Magnetic moments of Co3ZnFe8O16 (P-4m2)

The starting structure is Materials Project mp-1215842.

VASP relaxed the atoms and the lattice in PBE+U, with PBE PAW potentials (O, Fe_pv, Co, Zn), a 520 eV cutoff, Gaussian smearing of 0.05 eV, U = 5.3 eV on Fe d, U = 3.32 eV on Co d and 4×4×3 k-points along the computed cell's own vectors. r2SCAN was run once at that geometry, with no U, from the same starting spins. The spins are collinear and spin–orbit coupling is left out, so no moment has an orbital part. An atom's moment is the part within a sphere round it, so the atoms' moments needn't add up to the cell's. In a test, such moments on V to Ni lay typically 0.2 to 0.4 μB from measured ordered moments. In a test, a search of spin orders like the one below ended with antiparallel spins for three in four known antiferromagnets, and with parallel ones for seven in eight ferromagnets.

Computing times, on virtual CPUs of a shared server
Method | k-points | Work | Runs | Total CPU time
PBE+U (VASP) | 4×4×3 | 1 cell of 28 atoms, relaxed | 12 | 9.3 h
r2SCAN (VASP) | 4×4×3 | 1 cell of 28 atoms, fixed geometry | 1 | 81 min
A total includes any relaxation, mostly from another method's geometry, and further runs for band edges, spin states, other properties or references, whose cells and meshes can differ.

The PBE+U formation energy is against the pure elements, each relaxed by the same method but with no U on Fe or Co. It includes the fitted corrections of Wang et al. (2021) that the Materials Project uses: −0.687 eV for each O, −2.256 eV for each Fe and −1.638 eV for each Co. In a test on known compounds, such values lay typically 0.05 eV per atom from measured enthalpies, and over 0.18 in one case of ten. It doesn't show whether the crystal is stable against other compounds.

The crystal is tetragonal (P-4m2). Its 28-atom cell in POSCAR format:
Co3ZnFe8O16
1.0
6.026 0 0
0 6.026 0
0 0 8.5249
O Fe Co Zn
16 8 3 1
Direct
0.5 0.2695 0.6152
0 0.7696 0.1152
0.2695 0.5 0.3848
0.7696 0 0.8848
0.7305 0.5 0.3848
0.2304 0 0.8848
0.5 0.7305 0.6152
0 0.2304 0.1152
0.5 0.2292 0.1356
0 0.7306 0.6345
0.7306 0 0.3655
0.2292 0.5 0.8644
0.2694 0 0.3655
0.7708 0.5 0.8644
0.5 0.7708 0.1356
0 0.2694 0.6345
0.5 0.7501 0.3754
0 0.2495 0.8748
0.2495 0 0.1252
0.7501 0.5 0.6246
0.7505 0 0.1252
0.2499 0.5 0.6246
0.5 0.2499 0.3754
0 0.7505 0.8748
0 0 0.5
0.5 0 0.7501
0 0.5 0.2499
0.5 0.5 0

Spin moments in μB, in the same order of atoms:
PBE+U: 0.22 0.22 0.22 0.22 0.22 0.22 0.22 0.22 0.26 0.22 0.22 0.26 0.22 0.26 0.26 0.22 4.29 4.29 4.29 4.29 4.29 4.29 4.29 4.29 −2.60 −2.60 −2.60 0.05
r2SCAN: 0.26 0.26 0.26 0.26 0.26 0.26 0.26 0.26 0.32 0.26 0.26 0.32 0.26 0.32 0.32 0.26 4.11 4.12 4.12 4.11 4.12 4.11 4.11 4.12 −2.48 −2.48 −2.48 0.05

Property | Method and value
Net spin moment of the 28-atom cell | PBE+U gives 31.00 μB, r2SCAN gives 30.83 μB
Formation energy | PBE+U gives −1.658 eV/atom
Volume | PBE+U gives 11.06 Å³ per atom

In PBE+U the state given has antiparallel spins that don't cancel, and a gap at the computed k-points. Its spins started with sizes of 5 μB on Fe and 4 μB on Co. The crystal was first relaxed from a start with parallel spins, and two other patterns of signs were then tried at that geometry. The lower lay 75 meV per atom of Co or Fe below the first state, so it was relaxed in its turn and is the one given. The first had parallel spins, with a net moment of 49.00 μB for this cell. An order that wasn't tried may lie lower. The relaxation kept the symmetry of the atoms and their starting spins. Any distortions of under 0.02 Å were then averaged out.